Relaxed structures: Zn2Hg2S3Se

A uniaxial stress strained Zn2Hg2S3Se along [100]. Positive strain is tensile. Indices refer to the conventional cell of the ordered crystal (Pmm2). On the tetragonal axes of the simpler crystal in which S and Se aren't told apart, [100] is of the type <100>. The atoms and the rest of the lattice relaxed, so that the only stress is the imposed one.

Zn2Hg2S3Se (Pmm2), -1.6% uniaxial strain along [100], relaxed in PBE (VASP):
{"group": "Pmm2", "cell": {"a": 4.012, "b": 8.101, "c": 5.924}, "sites": [["Hg", "2g", 0, 0.2422, 0.9953], ["S", "1a", 0, 0, 0.2794], ["S", "2h", 0.5, 0.2457, 0.72], ["Se", "1b", 0, 0.5, 0.2758], ["Zn", "1c", 0.5, 0, 0.4962], ["Zn", "1d", 0.5, 0.5, 0.5181]]}

Zn2Hg2S3Se (Pmm2), -0.8% uniaxial strain along [100], relaxed in PBE (VASP):
{"group": "Pmm2", "cell": {"a": 4.044, "b": 8.103, "c": 5.895}, "sites": [["Hg", "2g", 0, 0.2422, 0.9943], ["S", "1a", 0, 0, 0.2802], ["S", "2h", 0.5, 0.2457, 0.7206], ["Se", "1b", 0, 0.5, 0.2766], ["Zn", "1c", 0.5, 0, 0.4957], ["Zn", "1d", 0.5, 0.5, 0.5176]]}

Zn2Hg2S3Se (Pmm2), +0.8% uniaxial strain along [100], relaxed in PBE (VASP):
{"group": "Pmm2", "cell": {"a": 4.109, "b": 8.106, "c": 5.831}, "sites": [["Hg", "2g", 0, 0.2424, 0.9924], ["S", "1a", 0, 0, 0.2815], ["S", "2h", 0.5, 0.2455, 0.722], ["Se", "1b", 0, 0.5, 0.2787], ["Zn", "1c", 0.5, 0, 0.4938], ["Zn", "1d", 0.5, 0.5, 0.5171]]}

Zn2Hg2S3Se (Pmm2), +1.6% uniaxial strain along [100], relaxed in PBE (VASP):
{"group": "Pmm2", "cell": {"a": 4.142, "b": 8.108, "c": 5.8}, "sites": [["Hg", "2g", 0, 0.2423, 0.9914], ["S", "1a", 0, 0, 0.2824], ["S", "2h", 0.5, 0.2456, 0.7226], ["Se", "1b", 0, 0.5, 0.2794], ["Zn", "1c", 0.5, 0, 0.4936], ["Zn", "1d", 0.5, 0.5, 0.5164]]}

Zn2Hg2S3Se (Pmm2), +1.6% uniaxial strain along [100], other dimensions held, relaxed in PBE (VASP):
{"group": "Pmm2", "cell": {"a": 4.142, "b": 8.106, "c": 5.862}, "sites": [["Hg", "2g", 0, 0.2424, 0.9916], ["S", "1a", 0, 0, 0.282], ["S", "2h", 0.5, 0.2456, 0.7228], ["Se", "1b", 0, 0.5, 0.2793], ["Zn", "1c", 0.5, 0, 0.4936], ["Zn", "1d", 0.5, 0.5, 0.5162]]}
